Relaxed structures: LaAl2

In LaAl2, every La atom was replaced by Sc, Sr or Y. Each began in the structure of LaAl2, and the atoms and the lattice relaxed within its symmetry.

SrAl2 (Fd-3m), held on the lattice of LaAl2, relaxed in PBEsol (VASP):
{"group": "Fd-3m", "origin": 2, "cell": {"a": 8.06}, "sites": [["Al", "16d", 0, 0, 0.5], ["Sr", "8a", 0.125, 0.125, 0.125]]}

SrAl2 (Fd-3m), held on the lattice of LaAl2, relaxed in PBE (GPAW):
{"group": "Fd-3m", "origin": 2, "cell": {"a": 8.154}, "sites": [["Al", "16d", 0, 0, 0.5], ["Sr", "8a", 0.125, 0.125, 0.125]]}
